Relaxed structures: Sn3Ge2Si

In Sn3Ge2Si, every Ge atom was replaced by C or Pb. Each began in the structure of Sn3Ge2Si, and the atoms and the lattice relaxed within its symmetry.

Sn3Ge2Si (P3m1), relaxed in LDA (CP2K):
{"group": "P3m1", "cell": {"a": 4.222, "c": 10.416}, "sites": [["Ge", "1c", "2/3", "1/3", 0.415], ["Ge", "1c", "2/3", "1/3", 0.6485], ["Si", "1a", 0, 0, 0.3499], ["Sn", "1a", 0, 0, 0.1048], ["Sn", "1b", "1/3", "2/3", 0.7333], ["Sn", "1b", "1/3", "2/3", 0.9985]]}

Sn3Pb2Si (P3m1), relaxed in LDA (CP2K):
{"group": "P3m1", "cell": {"a": 4.477, "c": 11.019}, "sites": [["Pb", "1c", "2/3", "1/3", 0.4004], ["Pb", "1c", "2/3", "1/3", 0.6617], ["Si", "1a", 0, 0, 0.3283], ["Sn", "1a", 0, 0, 0.0957], ["Sn", "1b", "1/3", "2/3", 0.0077], ["Sn", "1b", "1/3", "2/3", 0.7563]]}

Sn3Pb2Si (P3m1), held on the lattice of Sn3Ge2Si, relaxed in PBEsol (VASP):
{"group": "P3m1", "cell": {"a": 4.27, "c": 10.659}, "sites": [["Pb", "1c", "2/3", "1/3", 0.3956], ["Pb", "1c", "2/3", "1/3", 0.6562], ["Si", "1a", 0, 0, 0.3308], ["Sn", "1a", 0, 0, 0.0998], ["Sn", "1b", "1/3", "2/3", 0.008], ["Sn", "1b", "1/3", "2/3", 0.7597]]}

Sn3Pb2Si (P3m1), held on the lattice of Sn3Ge2Si, relaxed in LDA (CP2K):
{"group": "P3m1", "cell": {"a": 4.222, "c": 10.415}, "sites": [["Pb", "1c", "2/3", "1/3", 0.3999], ["Pb", "1c", "2/3", "1/3", 0.6596], ["Si", "1a", 0, 0, 0.3315], ["Sn", "1a", 0, 0, 0.0966], ["Sn", "1b", "1/3", "2/3", 0.0069], ["Sn", "1b", "1/3", "2/3", 0.7556]]}
